Relaxed structures: BaS

In BaS, a fraction x of the S atoms was replaced by Se. Every composition used one cell of 8 atoms with 4 of these sites, and the atoms and the lattice relaxed.

BaS (Fm-3m), relaxed in PBEsol+D3 (GPAW):
{"group": "Fm-3m", "cell": {"a": 6.312}, "sites": [["Ba", "4a", 0, 0, 0], ["S", "4b", 0, 0, 0.5]]}

Ba4SeS3 (Pm-3m), relaxed in PBEsol+D3 (GPAW):
{"group": "Pm-3m", "cell": {"a": 6.367}, "sites": [["Ba", "1a", 0, 0, 0], ["Ba", "3c", 0, 0.5, 0.5], ["S", "3d", 0, 0, 0.5], ["Se", "1b", 0.5, 0.5, 0.5]]}

Ba2SeS (P4/mmm), relaxed in PBE (VASP):
{"group": "P4/mmm", "cell": {"a": 4.629, "c": 6.547}, "sites": [["Ba", "1a", 0, 0, 0], ["Ba", "1d", 0.5, 0.5, 0.5], ["S", "1c", 0.5, 0.5, 0], ["Se", "1b", 0, 0, 0.5]]}

Ba2SeS (P4/mmm), relaxed in PBEsol+D3 (GPAW):
{"group": "P4/mmm", "cell": {"a": 4.539, "c": 6.42}, "sites": [["Ba", "1a", 0, 0, 0], ["Ba", "1d", 0.5, 0.5, 0.5], ["S", "1c", 0.5, 0.5, 0], ["Se", "1b", 0, 0, 0.5]]}

Ba4Se3S (Pm-3m), relaxed in PBEsol+D3 (GPAW):
{"group": "Pm-3m", "cell": {"a": 6.47}, "sites": [["Ba", "1b", 0.5, 0.5, 0.5], ["Ba", "3d", 0, 0, 0.5], ["S", "1a", 0, 0, 0], ["Se", "3c", 0, 0.5, 0.5]]}

BaSe (Fm-3m), relaxed in PBEsol+D3 (GPAW):
{"group": "Fm-3m", "cell": {"a": 6.518}, "sites": [["Ba", "4a", 0, 0, 0], ["Se", "4b", 0, 0, 0.5]]}
